Computed properties of BaAgAlF6 (P312)

The starting structure is a calculated one from the Alexandria database (agm005071330).

The geometry is from r2SCAN (VASP, 520 eV cutoff) under symmetry constraints. Single-point runs followed with the hybrid HSE06 (Quantum ESPRESSO). Values from PBEsol (GPAW) and the machine-learned potential PET-MAD-S 1.6 follow a separate relaxation.

Computing times, on virtual CPUs of a shared Intel Xeon server
Method | k-points | One run
r2SCAN (VASP) | 5×5×5 | not given
PBEsol (GPAW) | 5×5×5 | 75 s on 2 CPUs
mTASK (VASP) | 5×5×5 | not given
TPSS (VASP) | 5×5×5 | not given
HSE06 (Quantum ESPRESSO) | 3×3×3 | not given
HSEsol (VASP) | 3×3×3 | not given
HSE06+BSE (VASP) | 5×5×5 | not given
PET-MAD-S 1.6 | n/a | under 1 s on 1 CPU
One run is the wall time to compute the 9-atom cell from scratch, at fixed geometry with those k-points, plus any analysis of its bands, orbitals and charges, which differs between methods. Semilocal runs correct the energies, forces and stresses of HSEsol (VASP) for a coarse k-mesh, and a single run's time leaves them out. The time of a method with +BSE in its name includes its semilocal bands and screening, but not the run whose gap it borrows.

A machine-learned potential finds that this structure, once disturbed, distorts and gains at least 17 meV per atom. Optical values are for the mean permittivity over polarisations, from direct transitions, broadened by 0.1 eV or more, and lack excitons, local fields and phonons. They have a k-mesh of their own (8×8×8), which can leave them a few per cent off. For HSE06 they come from the transitions of r2SCAN, all moved by the difference between the direct gaps, which can jump by a few tenths of an eV where that gap changes its k-point or its bands. The onset of absorption is not the band gap. In tests on known crystals, it was typically 23% too low in PBEsol and 8% too low in r2SCAN, but 9% too high with the hybrid HSE06. In tests on transparent crystals, the index at 589 nm was typically 11% too high in PBEsol and 6% too high in r2SCAN, and 3 or 4% off with the hybrid HSE06. In tests on known crystals, the index and extinction at 193 nm were typically 0.1 off, and at times 0.6. A method whose gap is too narrow can find absorption in a crystal that is really transparent at that wavelength.

data_BaAgAlF6
_symmetry_space_group_name_H-M 'P312'
_symmetry_Int_Tables_number 149
_cell_length_a 5.73
_cell_length_b 5.73
_cell_length_c 5.118
_cell_angle_alpha 90
_cell_angle_beta 90
_cell_angle_gamma 120
loop_
_atom_site_label
_atom_site_fract_x
_atom_site_fract_y
_atom_site_fract_z
F1 0.6621 0.0717 0.2043
Al1 0.6667 0.3333 0
Ag1 0 0 0
Ba1 0.3333 0.6667 0.5

Ba has 6 F at 2.62 Å; Al has 6 F at 1.82 Å; Ag has 6 F at 2.41 Å.

Property | r2SCAN | HSE06 | PBEsol | PET-MAD-S 1.6
Band gap (eV) | 3.48 | 5.09 | 2.91 | n/a
Formation energy (eV/atom) | −3.387 | n/a | −3.041 | −3.388
Volume per atom (Å³) | 16.17 | n/a | 16.23 | 16.27
Onset of strong absorption (10 per μm), in eV | 6.73 | 8.29 | 6.18 | n/a
Reflectance at 589 nm (%) | 3.8 | 3.2 | 4.5 | n/a
Refractive index at 589 nm | 1.48 | 1.43 | 1.54 | n/a
Extinction coefficient at 193 nm | 0.05 | 0.01 | 0.28 | n/a
Bulk modulus (GPa) | n/a | n/a | 57 | 58

In r2SCAN the gap is nearly direct; the valence edge is mainly Ag d. Excitons were added by the Bethe-Salpeter equation (HSE06+BSE, in VASP), on PBEsol bands moved rigidly to the gap of HSE06. In tests, such excitons' binding energies lay up to 35% above those of published calculations. The ions are held still. In a polar crystal their screening weakens the real binding, at times severalfold if it is well under 1 eV. The equation's k-mesh and limited bands can put its refractive index 5% off, or 10% near the absorption edge. HSE06's gap is often 1 to 3 eV too narrow in a wide-gap crystal, and about 1 eV in a thin film, which puts the excitons too low by as much, and an index up to 15% too high. In HSE06+BSE, the lowest direct exciton's binding energy is 2.45 eV and the mean refractive index at 589 nm is 1.53. The binding energy counts from the smallest direct gap, and that exciton is dark or weak.

At 0 K, PBEsol finds it unstable, with imaginary vibration at the zone centre (down to 38i cm⁻¹).